Computed properties of CaMgSnO4 (I4mm)

This crystal was built from CaCdMnO4 (I4mm; itself made from Ca2MnO4 by substitution) by replacing Cd by Mg, then replacing Mn by Sn.

Structure relaxed by PBEsol in the program GPAW. Also run on that structure: mBJ (VASP). Relaxed separately: the machine-learned potential SevenNet-0.

Computing times, on virtual CPUs of a shared server
Method | k-points | One run
PBEsol (GPAW) | 6×6×6 | 3.7 min on 8 CPUs
mBJ (VASP) | 6×6×6 | not given
SevenNet-0 | n/a | under 1 s on 1 CPU
One run is the wall time to compute the 14-atom cell from scratch, at fixed geometry with those k-points, plus any analysis of its bands, orbitals and charges, which differs between methods.

A machine-learned potential finds that this structure, once disturbed, distorts and gains at least 227 meV per atom.

Property | Method and value
Band gap (eV) | PBEsol gives 2.10, mBJ gives 4.11
Formation energy (eV/atom) | PBEsol gives −2.110
Volume per atom (Å³) | PBEsol gives 13.07, SevenNet-0 gives 13.53
Harmonic-mean electron mass (m_e) | mBJ gives 0.423

In PBEsol the valence edge is mainly O p; the conduction edge is mainly O s, Sn s and Mg s.

At 0 K, SevenNet-0 finds it unstable, with imaginary vibration at the zone centre (down to 273i cm⁻¹).

The crystal is tetragonal (I4mm). Its 14-atom cell in fractional coordinates:
a, b, c = 5.653, 5.653, 6.385 Å; α, β, γ = 90°, 116.28°, 90°
O 0.8198 0 0.6397
O 0.1722 0 0.3444
O 0.7521 0.75 0.0042
O 0.7521 0.25 0.0042
O 0.3198 0.5 0.6397
O 0.6722 0.5 0.3444
O 0.2521 0.25 0.0042
O 0.2521 0.75 0.0042
Ca 0.3543 0 0.7086
Ca 0.8543 0.5 0.7086
Sn 0.9986 0 0.9972
Sn 0.4986 0.5 0.9972
Mg 0.6509 0 0.3018
Mg 0.1509 0.5 0.3018

Sn has 6 O at 1.99 to 2.05 Å.